Relaxed structures: Li6CdZn

In Li6CdZn, one Li atom in 24 (next to 1 Cd, 10 Li and 3 Zn) was replaced by Mn, Cu or Au. All runs used one cell of 32 atoms, in which the atoms and the lattice relaxed.

Mn substituting for Li (next to 1 Cd, 10 Li and 3 Zn) in Li6CdZn (R-3m), 1 in 24, spin-polarized, relaxed in PBEsol (VASP):
{"group": "R3m", "cell": {"a": 9.066, "c": 22.28}, "sites": [["Cd", "3a", 0, 0, 0.4977], ["Cd", "9b", 0.0009, 0.5005, 0.4999], ["Li", "3a", 0, 0, 0.1212], ["Li", "3a", 0, 0, 0.2483], ["Li", "3a", 0, 0, 0.6288], ["Li", "3a", 0, 0, 0.753], ["Li", "3a", 0, 0, 0.8788], ["Li", "9b", 0.0032, 0.5016, 0.371], ["Li", "9b", 0.0035, 0.5018, 0.1206], ["Li", "9b", 0.167, 0.334, 0.581], ["Li", "9b", 0.1672, 0.3345, 0.0848], ["Li", "9b", 0.1673, 0.3347, 0.213], ["Li", "9b", 0.1683, 0.3367, 0.9621], ["Mn", "3a", 0, 0, 0.371], ["Zn", "3a", 0, 0, 0.9992], ["Zn", "9b", 0.016, 0.508, 0.0018]]}

Cu substituting for Li (next to 1 Cd, 10 Li and 3 Zn) in Li6CdZn (R-3m), 1 in 24, relaxed in PBEsol (VASP):
{"group": "R3m", "cell": {"a": 9.033, "c": 22.21}, "sites": [["Cd", "3a", 0, 0, 0.4957], ["Cd", "9b", 0.1668, 0.3336, 0.833], ["Cu", "3a", 0, 0, 0.3716], ["Li", "3a", 0, 0, 0.1209], ["Li", "3a", 0, 0, 0.2533], ["Li", "3a", 0, 0, 0.6289], ["Li", "3a", 0, 0, 0.7538], ["Li", "3a", 0, 0, 0.8789], ["Li", "9b", 0.0008, 0.5004, 0.1214], ["Li", "9b", 0.0029, 0.5015, 0.371], ["Li", "9b", 0.1668, 0.3335, 0.9613], ["Li", "9b", 0.1673, 0.3347, 0.2126], ["Li", "9b", 0.1674, 0.3348, 0.5807], ["Li", "9b", 0.1728, 0.3456, 0.0831], ["Zn", "3a", 0, 0, 0.9991], ["Zn", "9b", 0.0251, 0.5125, 0.0027]]}

Au substituting for Li (next to 1 Cd, 10 Li and 3 Zn) in Li6CdZn (R-3m), 1 in 24, relaxed in PBEsol (VASP):
{"group": "R3m", "cell": {"a": 9.047, "c": 22.285}, "sites": [["Au", "3a", 0, 0, 0.3707], ["Cd", "3a", 0, 0, 0.4999], ["Cd", "9b", 0.0005, 0.5002, 0.4997], ["Li", "3a", 0, 0, 0.1209], ["Li", "3a", 0, 0, 0.2508], ["Li", "3a", 0, 0, 0.6294], ["Li", "3a", 0, 0, 0.7538], ["Li", "3a", 0, 0, 0.8793], ["Li", "9b", 0.0023, 0.5012, 0.3712], ["Li", "9b", 0.0048, 0.5024, 0.1206], ["Li", "9b", 0.1671, 0.3342, 0.2123], ["Li", "9b", 0.1673, 0.3346, 0.581], ["Li", "9b", 0.1689, 0.3379, 0.9622], ["Li", "9b", 0.171, 0.342, 0.0837], ["Zn", "3a", 0, 0, 0.9994], ["Zn", "9b", 0.0112, 0.5056, 0.0012]]}
